Relaxed structures: Ga2SeS

One point defect at a time was put into Ga2SeS: S vacancy; S-on-Ga antisite (next to 1 Ga and 3 Se); Ga interstitial. The perfect cell has 32 atoms. Its lattice was held, and the atoms relaxed.

Ga2SeS (P-6m2), relaxed in r2SCAN+D3(BJ) (VASP):
{"group": "P-6m2", "cell": {"a": 3.665, "c": 15.795}, "sites": [["Ga", "2g", 0, 0, 0.0767], ["Ga", "2h", "1/3", "2/3", 0.423], ["S", "2g", 0, 0, 0.358], ["Se", "2h", "1/3", "2/3", 0.1524]]}

A neutral S vacancy in Ga2SeS (P-6m2), 32-atom cell, relaxed in r2SCAN+D3(BJ) (VASP):
{"group": "P3m1", "cell": {"a": 7.331, "c": 15.795}, "sites": [["Ga", "1a", 0, 0, 0.4191], ["Ga", "1a", 0, 0, 0.573], ["Ga", "1b", "1/3", "2/3", 0.0776], ["Ga", "1b", "1/3", "2/3", 0.9242], ["Ga", "3d", 0.0037, 0.5018, 0.5759], ["Ga", "3d", 0.0189, 0.5095, 0.4199], ["Ga", "3d", 0.3337, 0.1668, 0.0791], ["Ga", "3d", 0.3337, 0.1669, 0.9254], ["S", "1b", "1/3", "2/3", 0.6438], ["S", "3d", 0.3322, 0.1661, 0.6392], ["S", "3d", 0.3353, 0.1676, 0.3573], ["Se", "1a", 0, 0, 0.1542], ["Se", "1a", 0, 0, 0.8498], ["Se", "3d", 0.0015, 0.5008, 0.1546], ["Se", "3d", 0.5004, 0.0007, 0.8492]]}

A neutral S vacancy in Ga2SeS (P-6m2), 32-atom cell, relaxed in rev-vdW-DF2 (VASP):
{"group": "P3m1", "cell": {"a": 7.395, "c": 15.816}, "sites": [["Ga", "1a", 0, 0, 0.4186], ["Ga", "1a", 0, 0, 0.5736], ["Ga", "1b", "1/3", "2/3", 0.0781], ["Ga", "1b", "1/3", "2/3", 0.9236], ["Ga", "3d", 0.0029, 0.5015, 0.5766], ["Ga", "3d", 0.0185, 0.5093, 0.4191], ["Ga", "3d", 0.3337, 0.1668, 0.0795], ["Ga", "3d", 0.3337, 0.1668, 0.9247], ["S", "1b", "1/3", "2/3", 0.6452], ["S", "3d", 0.3318, 0.1659, 0.6412], ["S", "3d", 0.335, 0.1675, 0.3554], ["Se", "1a", 0, 0, 0.1561], ["Se", "1a", 0, 0, 0.8476], ["Se", "3d", 0.0017, 0.5008, 0.1565], ["Se", "3d", 0.5004, 0.0007, 0.8471]]}

A neutral S-on-Ga antisite (next to 1 Ga and 3 Se) in Ga2SeS (P-6m2), 32-atom cell, spin-polarized, relaxed in r2SCAN+D3(BJ) (VASP):
32
Lattice="7.3308 0 0 -3.6654 6.3487 0 0 0 15.7952" pbc="T T T"
Ga 7.281 0.054 1.155
Ga -1.824 3.332 1.194
Ga 1.738 3.349 1.217
Ga 3.634 0.274 1.528
Se -0.043 2.178 2.373
Se 3.624 2.429 2.487
Se -1.878 5.426 2.453
Se 1.812 5.419 2.496
S 1.777 3.156 5.628
S 5.44 3.161 5.616
S -0.055 6.328 5.631
S 3.613 6.325 5.639
Ga -0.062 2.101 6.642
Ga 3.612 2.097 6.65
Ga -1.884 5.266 6.667
Ga 1.777 5.268 6.663
Ga -0.066 2.091 9.066
Ga 3.614 2.08 9.082
Ga -1.88 5.257 9.103
Ga 1.776 5.259 9.095
S 1.771 3.127 10.092
S 5.439 3.136 10.12
S -0.048 6.322 10.127
S 3.614 6.335 10.091
Se 2.358 4.896 13.012
Se -1.937 5.197 13.204
Se -0.033 2.101 13.421
Se 3.66 1.789 13.793
Ga 3.658 6.274 14.521
Ga 1.789 3.208 14.595
Ga -1.832 3.254 14.572
S 4.103 0.066 15.141

A neutral S-on-Ga antisite (next to 1 Ga and 3 Se) in Ga2SeS (P-6m2), 32-atom cell, spin-polarized, relaxed in rev-vdW-DF2 (VASP):
32
Lattice="7.3947 0 0 -3.6974 6.404 0 0 0 15.8158" pbc="T T T"
Ga 7.33 0.051 1.164
Ga -1.845 3.351 1.201
Ga 1.729 3.371 1.24
Ga 3.657 0.267 1.499
Se -0.06 2.185 2.422
Se 3.644 2.437 2.505
Se -1.9 5.469 2.472
Se 1.811 5.466 2.526
S 1.796 3.182 5.611
S 5.491 3.191 5.596
S -0.05 6.385 5.615
S 3.651 6.38 5.619
Ga -0.061 2.12 6.645
Ga 3.65 2.117 6.654
Ga -1.895 5.314 6.669
Ga 1.799 5.315 6.661
Ga -0.067 2.112 9.089
Ga 3.653 2.1 9.106
Ga -1.889 5.306 9.125
Ga 1.798 5.306 9.112
S 1.788 3.155 10.129
S 3.649 6.392 10.133
S 5.49 3.169 10.167
S -0.04 6.378 10.168
Se 2.402 4.903 12.995
Se -1.891 5.286 13.25
Se -0.051 2.11 13.4
Se 3.673 1.84 13.777
Ga 3.678 6.324 14.532
Ga 1.767 3.24 14.621
Ga -1.851 3.286 14.584
S 4.169 0.06 15.113

A neutral Ga interstitial in Ga2SeS (P-6m2), 32-atom cell, relaxed in r2SCAN+D3(BJ) (VASP):
{"group": "P3m1", "cell": {"a": 7.331, "c": 15.795}, "sites": [["Ga", "1a", 0, 0, 0.7417], ["Ga", "1b", "1/3", "2/3", 0.4142], ["Ga", "1b", "1/3", "2/3", 0.5674], ["Ga", "1c", "2/3", "1/3", 0.0888], ["Ga", "1c", "2/3", "1/3", 0.9368], ["Ga", "3d", 0.1676, 0.3352, 0.0836], ["Ga", "3d", 0.1691, 0.3383, 0.9305], ["Ga", "3d", 0.3348, 0.1674, 0.4153], ["Ga", "3d", 0.3407, 0.1704, 0.5687], ["S", "1c", "2/3", "1/3", 0.3504], ["S", "1c", "2/3", "1/3", 0.6389], ["S", "3d", 0.1664, 0.3328, 0.3513], ["S", "3d", 0.1665, 0.3331, 0.6337], ["Se", "1b", "1/3", "2/3", 0.1596], ["Se", "1b", "1/3", "2/3", 0.8508], ["Se", "3d", 0.3296, 0.1648, 0.1597], ["Se", "3d", 0.3386, 0.1693, 0.8559]]}

A neutral Ga interstitial in Ga2SeS (P-6m2), 32-atom cell, relaxed in rev-vdW-DF2 (VASP):
{"group": "P3m1", "cell": {"a": 7.395, "c": 15.816}, "sites": [["Ga", "1a", 0, 0, 0.742], ["Ga", "1b", "1/3", "2/3", 0.4129], ["Ga", "1b", "1/3", "2/3", 0.5669], ["Ga", "1c", "2/3", "1/3", 0.0915], ["Ga", "1c", "2/3", "1/3", 0.9385], ["Ga", "3d", 0.1678, 0.3356, 0.0845], ["Ga", "3d", 0.1696, 0.3392, 0.9303], ["Ga", "3d", 0.3359, 0.1679, 0.4139], ["Ga", "3d", 0.3416, 0.1708, 0.5684], ["S", "1c", "2/3", "1/3", 0.3474], ["S", "1c", "2/3", "1/3", 0.6403], ["S", "3d", 0.1663, 0.3325, 0.3491], ["S", "3d", 0.1667, 0.3334, 0.634], ["Se", "1b", "1/3", "2/3", 0.1622], ["Se", "1b", "1/3", "2/3", 0.8486], ["Se", "3d", 0.3284, 0.1642, 0.1625], ["Se", "3d", 0.3401, 0.1701, 0.8554]]}
